Relaxed structures: TiAl

A uniaxial stress strained TiAl along [001]. Positive strain is tensile. The atoms and the rest of the lattice relaxed, so that the only stress is the imposed one.

TiAl (P4/mmm), relaxed in HISS (our DFT code):
{"group": "P4/mmm", "cell": {"a": 2.792, "c": 4.086}, "sites": [["Al", "1d", 0.5, 0.5, 0.5], ["Ti", "1a", 0, 0, 0]]}

TiAl (P4/mmm), relaxed in optB88-vdW (SIESTA):
{"group": "P4/mmm", "cell": {"a": 2.826, "c": 4.092}, "sites": [["Al", "1d", 0.5, 0.5, 0.5], ["Ti", "1a", 0, 0, 0]]}

TiAl (P4/mmm), -1% uniaxial strain along [001], relaxed in BEEF-vdW (VASP):
{"group": "P4/mmm", "cell": {"a": 2.83, "c": 4.021}, "sites": [["Al", "1d", 0.5, 0.5, 0.5], ["Ti", "1a", 0, 0, 0]]}

TiAl (P4/mmm), -1% uniaxial strain along [001], relaxed in r2SCAN+rVV10 (VASP):
{"group": "P4/mmm", "cell": {"a": 2.818, "c": 4.009}, "sites": [["Al", "1d", 0.5, 0.5, 0.5], ["Ti", "1a", 0, 0, 0]]}

TiAl (P4/mmm), -1% uniaxial strain along [001], relaxed in HISS (our DFT code):
{"group": "P4/mmm", "cell": {"a": 2.801, "c": 4.045}, "sites": [["Al", "1d", 0.5, 0.5, 0.5], ["Ti", "1a", 0, 0, 0]]}

TiAl (P4/mmm), -1% uniaxial strain along [001], relaxed in optB88-vdW (SIESTA):
{"group": "P4/mmm", "cell": {"a": 2.835, "c": 4.051}, "sites": [["Al", "1d", 0.5, 0.5, 0.5], ["Ti", "1a", 0, 0, 0]]}

TiAl (P4/mmm), -2% uniaxial strain along [001], relaxed in r2SCAN (our DFT code):
{"group": "P4/mmm", "cell": {"a": 2.833, "c": 3.973}, "sites": [["Al", "1d", 0.5, 0.5, 0.5], ["Ti", "1a", 0, 0, 0]]}

TiAl (P4/mmm), -2% uniaxial strain along [001], relaxed in PBEsol (Quantum ESPRESSO):
{"group": "P4/mmm", "cell": {"a": 2.816, "c": 3.948}, "sites": [["Al", "1d", 0.5, 0.5, 0.5], ["Ti", "1a", 0, 0, 0]]}

TiAl (P4/mmm), -2% uniaxial strain along [001], relaxed in BEEF-vdW (VASP):
{"group": "P4/mmm", "cell": {"a": 2.841, "c": 3.981}, "sites": [["Al", "1d", 0.5, 0.5, 0.5], ["Ti", "1a", 0, 0, 0]]}

TiAl (P4/mmm), -2% uniaxial strain along [001], relaxed in LDA (our DFT code):
{"group": "P4/mmm", "cell": {"a": 2.789, "c": 3.916}, "sites": [["Al", "1d", 0.5, 0.5, 0.5], ["Ti", "1a", 0, 0, 0]]}

TiAl (P4/mmm), -2% uniaxial strain along [001], relaxed in r2SCAN+rVV10 (VASP):
{"group": "P4/mmm", "cell": {"a": 2.828, "c": 3.969}, "sites": [["Al", "1d", 0.5, 0.5, 0.5], ["Ti", "1a", 0, 0, 0]]}

TiAl (P4/mmm), -2% uniaxial strain along [001], relaxed in HSE06 (our DFT code):
{"group": "P4/mmm", "cell": {"a": 2.819, "c": 3.997}, "sites": [["Al", "1d", 0.5, 0.5, 0.5], ["Ti", "1a", 0, 0, 0]]}

TiAl (P4/mmm), -2% uniaxial strain along [001], relaxed in HISS (our DFT code):
{"group": "P4/mmm", "cell": {"a": 2.811, "c": 4.004}, "sites": [["Al", "1d", 0.5, 0.5, 0.5], ["Ti", "1a", 0, 0, 0]]}

TiAl (P4/mmm), -2% uniaxial strain along [001], relaxed in optB88-vdW (SIESTA):
{"group": "P4/mmm", "cell": {"a": 2.846, "c": 4.01}, "sites": [["Al", "1d", 0.5, 0.5, 0.5], ["Ti", "1a", 0, 0, 0]]}

TiAl (P4/mmm), -3% uniaxial strain along [001], relaxed in r2SCAN (our DFT code):
{"group": "P4/mmm", "cell": {"a": 2.844, "c": 3.932}, "sites": [["Al", "1d", 0.5, 0.5, 0.5], ["Ti", "1a", 0, 0, 0]]}

TiAl (P4/mmm), -3% uniaxial strain along [001], relaxed in PBEsol (Quantum ESPRESSO):
{"group": "P4/mmm", "cell": {"a": 2.827, "c": 3.908}, "sites": [["Al", "1d", 0.5, 0.5, 0.5], ["Ti", "1a", 0, 0, 0]]}

TiAl (P4/mmm), -3% uniaxial strain along [001], relaxed in BEEF-vdW (VASP):
{"group": "P4/mmm", "cell": {"a": 2.851, "c": 3.94}, "sites": [["Al", "1d", 0.5, 0.5, 0.5], ["Ti", "1a", 0, 0, 0]]}

TiAl (P4/mmm), -3% uniaxial strain along [001], relaxed in LDA (our DFT code):
{"group": "P4/mmm", "cell": {"a": 2.799, "c": 3.876}, "sites": [["Al", "1d", 0.5, 0.5, 0.5], ["Ti", "1a", 0, 0, 0]]}

TiAl (P4/mmm), -3% uniaxial strain along [001], relaxed in r2SCAN+rVV10 (VASP):
{"group": "P4/mmm", "cell": {"a": 2.838, "c": 3.928}, "sites": [["Al", "1d", 0.5, 0.5, 0.5], ["Ti", "1a", 0, 0, 0]]}

TiAl (P4/mmm), -3% uniaxial strain along [001], relaxed in HSE06 (our DFT code):
{"group": "P4/mmm", "cell": {"a": 2.829, "c": 3.956}, "sites": [["Al", "1d", 0.5, 0.5, 0.5], ["Ti", "1a", 0, 0, 0]]}

TiAl (P4/mmm), -3% uniaxial strain along [001], relaxed in HISS (our DFT code):
{"group": "P4/mmm", "cell": {"a": 2.82, "c": 3.963}, "sites": [["Al", "1d", 0.5, 0.5, 0.5], ["Ti", "1a", 0, 0, 0]]}

TiAl (P4/mmm), -3% uniaxial strain along [001], relaxed in optB88-vdW (SIESTA):
{"group": "P4/mmm", "cell": {"a": 2.858, "c": 3.969}, "sites": [["Al", "1d", 0.5, 0.5, 0.5], ["Ti", "1a", 0, 0, 0]]}

TiAl (P4/mmm), -3% uniaxial strain along [001], other dimensions held, relaxed in r2SCAN (our DFT code):
{"group": "P4/mmm", "cell": {"a": 2.814, "c": 3.932}, "sites": [["Al", "1d", 0.5, 0.5, 0.5], ["Ti", "1a", 0, 0, 0]]}

TiAl (P4/mmm), -3% uniaxial strain along [001], other dimensions held, relaxed in PBEsol (Quantum ESPRESSO):
{"group": "P4/mmm", "cell": {"a": 2.796, "c": 3.908}, "sites": [["Al", "1d", 0.5, 0.5, 0.5], ["Ti", "1a", 0, 0, 0]]}

TiAl (P4/mmm), -3% uniaxial strain along [001], other dimensions held, relaxed in BEEF-vdW (VASP):
{"group": "P4/mmm", "cell": {"a": 2.821, "c": 3.94}, "sites": [["Al", "1d", 0.5, 0.5, 0.5], ["Ti", "1a", 0, 0, 0]]}

TiAl (P4/mmm), -3% uniaxial strain along [001], other dimensions held, relaxed in LDA (our DFT code):
{"group": "P4/mmm", "cell": {"a": 2.767, "c": 3.876}, "sites": [["Al", "1d", 0.5, 0.5, 0.5], ["Ti", "1a", 0, 0, 0]]}

TiAl (P4/mmm), -3% uniaxial strain along [001], other dimensions held, relaxed in r2SCAN+rVV10 (VASP):
{"group": "P4/mmm", "cell": {"a": 2.809, "c": 3.928}, "sites": [["Al", "1d", 0.5, 0.5, 0.5], ["Ti", "1a", 0, 0, 0]]}

TiAl (P4/mmm), -3% uniaxial strain along [001], other dimensions held, relaxed in HSE06 (our DFT code):
{"group": "P4/mmm", "cell": {"a": 2.803, "c": 3.956}, "sites": [["Al", "1d", 0.5, 0.5, 0.5], ["Ti", "1a", 0, 0, 0]]}

TiAl (P4/mmm), -3% uniaxial strain along [001], other dimensions held, relaxed in HISS (our DFT code):
{"group": "P4/mmm", "cell": {"a": 2.793, "c": 3.963}, "sites": [["Al", "1d", 0.5, 0.5, 0.5], ["Ti", "1a", 0, 0, 0]]}

TiAl (P4/mmm), -3% uniaxial strain along [001], other dimensions held, relaxed in optB88-vdW (SIESTA):
{"group": "P4/mmm", "cell": {"a": 2.826, "c": 3.969}, "sites": [["Al", "1d", 0.5, 0.5, 0.5], ["Ti", "1a", 0, 0, 0]]}
